Computed properties of Ti6NiPt (F4132)

Ti6NiPt was modelled from Ti3Pt (Pm-3n) by making a 2 + 2 superlattice of Pt and Ni (111) planes.

How was it computed?
r2SCAN: meta-GGA DFT (VASP), gave the structure
PBEsol: plane-wave DFT (VASP), relaxed for itself
PET-OMat-S: machine-learned potential, relaxed for itself

Computing times, on virtual CPUs of a shared Intel Xeon server
Method | k-points | One run
r2SCAN (VASP) | 6×6×6 | not given
r2SCAN (GPAW) | 6×6×6 | 8.4 min on 8 CPUs
PBEsol (VASP) | 6×6×6 | not given
v2-sregTM (VASP) | 6×6×6 | not given
PET-OMat-S | n/a | under 1 s on 1 CPU
One run is the wall time to compute the 16-atom cell from scratch, at fixed geometry with those k-points, plus any analysis of its bands, orbitals and charges, which differs between methods.

The properties listed below are for a state with no moment on Ni. The density of states is a broadened average over interpolated bands, and can be 20% or more from the value at the Fermi level itself. The k-mesh alone can make changes of about 3% in the density of states, so its trend here is hardly resolved.

Where are the atoms?
data_Ti6NiPt
_symmetry_space_group_name_H-M 'F4132'
_symmetry_Int_Tables_number 210
_cell_length_a 9.956
_cell_length_b 9.956
_cell_length_c 9.956
_cell_angle_alpha 90
_cell_angle_beta 90
_cell_angle_gamma 90
loop_
_atom_site_label
_atom_site_fract_x
_atom_site_fract_y
_atom_site_fract_z
Ti1 0.0016 0.125 0.7484
Ni1 0 0 0.5
Pt1 0 0 0

What does the calculation predict?
Property | Method and value
Formation energy (eV/atom) | r2SCAN gives −0.430, PBEsol gives −0.438, PET-OMat-S gives −0.424
Volume per atom (Å³) | r2SCAN gives 15.42, PBEsol gives 14.96, PET-OMat-S gives 15.55
Bulk modulus (GPa) | PET-OMat-S gives 139
Density of states within 0.4 eV of E_F (states/eV per atom) | r2SCAN gives 1.22, PBEsol gives 1.28

It has no band gap in r2SCAN, and the states at the Fermi level are mainly Ti d. The force field EAM disagrees on the volume per atom, giving 16.66 Å³.

What is known of its stability?
At 0 K, PET-OMat-S finds no imaginary vibration at the zone centre.